Relaxed structures: Fe6InSb

Biaxial strain was applied to Fe6InSb in the (001) plane. Positive strain is tensile. Indices refer to the conventional cell of the ordered crystal (P4/mmm). The atoms and the rest of the lattice relaxed, so that the only stress is the imposed one.

Fe6InSb (P4/mmm), spin-polarized, relaxed in PBEsol (VASP):
{"group": "P4/mmm", "cell": {"a": 3.741, "c": 7.499}, "sites": [["Fe", "1a", 0, 0, 0], ["Fe", "1b", 0, 0, 0.5], ["Fe", "4i", 0, 0.5, 0.2505], ["In", "1c", 0.5, 0.5, 0], ["Sb", "1d", 0.5, 0.5, 0.5]]}

Fe6InSb (P4/mmm), spin-polarized, relaxed in SOGGA11 (VASP):
{"group": "P4/mmm", "cell": {"a": 3.89, "c": 7.798}, "sites": [["Fe", "1a", 0, 0, 0], ["Fe", "1b", 0, 0, 0.5], ["Fe", "4i", 0, 0.5, 0.2509], ["In", "1c", 0.5, 0.5, 0], ["Sb", "1d", 0.5, 0.5, 0.5]]}

Fe6InSb (P4/mmm), spin-polarized, relaxed in LDA (our DFT code):
{"group": "P4/mmm", "cell": {"a": 3.688, "c": 7.404}, "sites": [["Fe", "1a", 0, 0, 0], ["Fe", "1b", 0, 0, 0.5], ["Fe", "4i", 0, 0.5, 0.2505], ["In", "1c", 0.5, 0.5, 0], ["Sb", "1d", 0.5, 0.5, 0.5]]}

Fe6InSb (P4/mmm), spin-polarized, relaxed in HSE06 (our DFT code) (doubtful):
{"group": "P4/mmm", "cell": {"a": 3.891, "c": 7.732}, "sites": [["Fe", "1a", 0, 0, 0], ["Fe", "1b", 0, 0, 0.5], ["Fe", "4i", 0, 0.5, 0.2494], ["In", "1c", 0.5, 0.5, 0], ["Sb", "1d", 0.5, 0.5, 0.5]]}

Fe6InSb (P4/mmm), spin-polarized, relaxed in HSE12 (our DFT code) (doubtful):
{"group": "P4/mmm", "cell": {"a": 3.92, "c": 7.741}, "sites": [["Fe", "1a", 0, 0, 0], ["Fe", "1b", 0, 0, 0.5], ["Fe", "4i", 0, 0.5, 0.248], ["In", "1c", 0.5, 0.5, 0], ["Sb", "1d", 0.5, 0.5, 0.5]]}

Fe6InSb (P4/mmm), +1.2% biaxial strain in the (001) plane, spin-polarized, relaxed in PBEsol (VASP):
{"group": "P4/mmm", "cell": {"a": 3.785, "c": 7.375}, "sites": [["Fe", "1a", 0, 0, 0], ["Fe", "1b", 0, 0, 0.5], ["Fe", "4i", 0, 0.5, 0.2509], ["In", "1c", 0.5, 0.5, 0], ["Sb", "1d", 0.5, 0.5, 0.5]]}

Fe6InSb (P4/mmm), +1.2% biaxial strain in the (001) plane, spin-polarized, relaxed in LDA (our DFT code):
{"group": "P4/mmm", "cell": {"a": 3.733, "c": 7.27}, "sites": [["Fe", "1a", 0, 0, 0], ["Fe", "1b", 0, 0, 0.5], ["Fe", "4i", 0, 0.5, 0.251], ["In", "1c", 0.5, 0.5, 0], ["Sb", "1d", 0.5, 0.5, 0.5]]}

Fe6InSb (P4/mmm), +1.2% biaxial strain in the (001) plane, spin-polarized, relaxed in r2SCAN (our DFT code):
{"group": "P4/mmm", "cell": {"a": 3.876, "c": 7.544}, "sites": [["Fe", "1a", 0, 0, 0], ["Fe", "1b", 0, 0, 0.5], ["Fe", "4i", 0, 0.5, 0.2498], ["In", "1c", 0.5, 0.5, 0], ["Sb", "1d", 0.5, 0.5, 0.5]]}

Fe6InSb (P4/mmm), +1.2% biaxial strain in the (001) plane, spin-polarized, relaxed in HSE06 (our DFT code) (doubtful):
{"group": "P4/mmm", "cell": {"a": 3.939, "c": 7.613}, "sites": [["Fe", "1a", 0, 0, 0], ["Fe", "1b", 0, 0, 0.5], ["Fe", "4i", 0, 0.5, 0.2491], ["In", "1c", 0.5, 0.5, 0], ["Sb", "1d", 0.5, 0.5, 0.5]]}

Fe6InSb (P4/mmm), +1.2% biaxial strain in the (001) plane, spin-polarized, relaxed in HSE12 (our DFT code) (doubtful):
{"group": "P4/mmm", "cell": {"a": 3.967, "c": 7.61}, "sites": [["Fe", "1a", 0, 0, 0], ["Fe", "1b", 0, 0, 0.5], ["Fe", "4i", 0, 0.5, 0.2484], ["In", "1c", 0.5, 0.5, 0], ["Sb", "1d", 0.5, 0.5, 0.5]]}

Fe6InSb (P4/mmm), +2.4% biaxial strain in the (001) plane, spin-polarized, relaxed in PBEsol (VASP):
{"group": "P4/mmm", "cell": {"a": 3.83, "c": 7.238}, "sites": [["Fe", "1a", 0, 0, 0], ["Fe", "1b", 0, 0, 0.5], ["Fe", "4i", 0, 0.5, 0.2512], ["In", "1c", 0.5, 0.5, 0], ["Sb", "1d", 0.5, 0.5, 0.5]]}

Fe6InSb (P4/mmm), +2.4% biaxial strain in the (001) plane, spin-polarized, relaxed in LDA (our DFT code):
{"group": "P4/mmm", "cell": {"a": 3.777, "c": 7.125}, "sites": [["Fe", "1a", 0, 0, 0], ["Fe", "1b", 0, 0, 0.5], ["Fe", "4i", 0, 0.5, 0.2516], ["In", "1c", 0.5, 0.5, 0], ["Sb", "1d", 0.5, 0.5, 0.5]]}

Fe6InSb (P4/mmm), +2.4% biaxial strain in the (001) plane, spin-polarized, relaxed in r2SCAN (our DFT code):
{"group": "P4/mmm", "cell": {"a": 3.922, "c": 7.418}, "sites": [["Fe", "1a", 0, 0, 0], ["Fe", "1b", 0, 0, 0.5], ["Fe", "4i", 0, 0.5, 0.2495], ["In", "1c", 0.5, 0.5, 0], ["Sb", "1d", 0.5, 0.5, 0.5]]}

Fe6InSb (P4/mmm), +2.4% biaxial strain in the (001) plane, spin-polarized, relaxed in HSE06 (our DFT code) (doubtful):
{"group": "P4/mmm", "cell": {"a": 3.985, "c": 7.509}, "sites": [["Fe", "1a", 0, 0, 0], ["Fe", "1b", 0, 0, 0.5], ["Fe", "4i", 0, 0.5, 0.2492], ["In", "1c", 0.5, 0.5, 0], ["Sb", "1d", 0.5, 0.5, 0.5]]}

Fe6InSb (P4/mmm), +2.4% biaxial strain in the (001) plane, spin-polarized, relaxed in HSE12 (our DFT code) (doubtful):
{"group": "P4/mmm", "cell": {"a": 4.014, "c": 7.459}, "sites": [["Fe", "1a", 0, 0, 0], ["Fe", "1b", 0, 0, 0.5], ["Fe", "4i", 0, 0.5, 0.2497], ["In", "1c", 0.5, 0.5, 0], ["Sb", "1d", 0.5, 0.5, 0.5]]}

Fe6InSb (P4/mmm), +3.6% biaxial strain in the (001) plane, spin-polarized, relaxed in PBEsol (VASP):
{"group": "P4/mmm", "cell": {"a": 3.875, "c": 7.082}, "sites": [["Fe", "1a", 0, 0, 0], ["Fe", "1b", 0, 0, 0.5], ["Fe", "4i", 0, 0.5, 0.2517], ["In", "1c", 0.5, 0.5, 0], ["Sb", "1d", 0.5, 0.5, 0.5]]}

Fe6InSb (P4/mmm), +3.6% biaxial strain in the (001) plane, spin-polarized, relaxed in SOGGA11 (VASP):
{"group": "P4/mmm", "cell": {"a": 4.03, "c": 7.389}, "sites": [["Fe", "1a", 0, 0, 0], ["Fe", "1b", 0, 0, 0.5], ["Fe", "4i", 0, 0.5, 0.2515], ["In", "1c", 0.5, 0.5, 0], ["Sb", "1d", 0.5, 0.5, 0.5]]}

Fe6InSb (P4/mmm), +3.6% biaxial strain in the (001) plane, spin-polarized, relaxed in LDA (our DFT code):
{"group": "P4/mmm", "cell": {"a": 3.821, "c": 6.97}, "sites": [["Fe", "1a", 0, 0, 0], ["Fe", "1b", 0, 0, 0.5], ["Fe", "4i", 0, 0.5, 0.2524], ["In", "1c", 0.5, 0.5, 0], ["Sb", "1d", 0.5, 0.5, 0.5]]}

Fe6InSb (P4/mmm), +3.6% biaxial strain in the (001) plane, spin-polarized, relaxed in r2SCAN (our DFT code):
{"group": "P4/mmm", "cell": {"a": 3.968, "c": 7.295}, "sites": [["Fe", "1a", 0, 0, 0], ["Fe", "1b", 0, 0, 0.5], ["Fe", "4i", 0, 0.5, 0.2495], ["In", "1c", 0.5, 0.5, 0], ["Sb", "1d", 0.5, 0.5, 0.5]]}

Fe6InSb (P4/mmm), +3.6% biaxial strain in the (001) plane, spin-polarized, relaxed in HSE06 (our DFT code) (doubtful):
{"group": "P4/mmm", "cell": {"a": 4.032, "c": 7.363}, "sites": [["Fe", "1a", 0, 0, 0], ["Fe", "1b", 0, 0, 0.5], ["Fe", "4i", 0, 0.5, 0.2501], ["In", "1c", 0.5, 0.5, 0], ["Sb", "1d", 0.5, 0.5, 0.5]]}

Fe6InSb (P4/mmm), +3.6% biaxial strain in the (001) plane, spin-polarized, relaxed in HSE12 (our DFT code) (doubtful):
{"group": "P4/mmm", "cell": {"a": 4.061, "c": 7.34}, "sites": [["Fe", "1a", 0, 0, 0], ["Fe", "1b", 0, 0, 0.5], ["Fe", "4i", 0, 0.5, 0.2506], ["In", "1c", 0.5, 0.5, 0], ["Sb", "1d", 0.5, 0.5, 0.5]]}

Fe6InSb (P4/mmm), +3.6% biaxial strain in the (001) plane, other dimensions held, spin-polarized, relaxed in PBEsol (VASP):
{"group": "P4/mmm", "cell": {"a": 3.875, "c": 7.498}, "sites": [["Fe", "1a", 0, 0, 0], ["Fe", "1b", 0, 0, 0.5], ["Fe", "4i", 0, 0.5, 0.2508], ["In", "1c", 0.5, 0.5, 0], ["Sb", "1d", 0.5, 0.5, 0.5]]}

Fe6InSb (P4/mmm), +3.6% biaxial strain in the (001) plane, other dimensions held, spin-polarized, relaxed in LDA (our DFT code):
{"group": "P4/mmm", "cell": {"a": 3.821, "c": 7.404}, "sites": [["Fe", "1a", 0, 0, 0], ["Fe", "1b", 0, 0, 0.5], ["Fe", "4i", 0, 0.5, 0.2512], ["In", "1c", 0.5, 0.5, 0], ["Sb", "1d", 0.5, 0.5, 0.5]]}

Fe6InSb (P4/mmm), +3.6% biaxial strain in the (001) plane, other dimensions held, spin-polarized, relaxed in r2SCAN (our DFT code):
{"group": "P4/mmm", "cell": {"a": 3.968, "c": 7.659}, "sites": [["Fe", "1a", 0, 0, 0], ["Fe", "1b", 0, 0, 0.5], ["Fe", "4i", 0, 0.5, 0.2492], ["In", "1c", 0.5, 0.5, 0], ["Sb", "1d", 0.5, 0.5, 0.5]]}

Fe6InSb (P4/mmm), +3.6% biaxial strain in the (001) plane, other dimensions held, spin-polarized, relaxed in HSE06 (our DFT code):
{"group": "P4/mmm", "cell": {"a": 4.032, "c": 7.725}, "sites": [["Fe", "1a", 0, 0, 0], ["Fe", "1b", 0, 0, 0.5], ["Fe", "4i", 0, 0.5, 0.2485], ["In", "1c", 0.5, 0.5, 0], ["Sb", "1d", 0.5, 0.5, 0.5]]}

Fe6InSb (P4/mmm), +3.6% biaxial strain in the (001) plane, other dimensions held, spin-polarized, relaxed in HSE12 (our DFT code) (doubtful):
{"group": "P4/mmm", "cell": {"a": 4.061, "c": 7.755}, "sites": [["Fe", "1a", 0, 0, 0], ["Fe", "1b", 0, 0, 0.5], ["Fe", "4i", 0, 0.5, 0.2494], ["In", "1c", 0.5, 0.5, 0], ["Sb", "1d", 0.5, 0.5, 0.5]]}
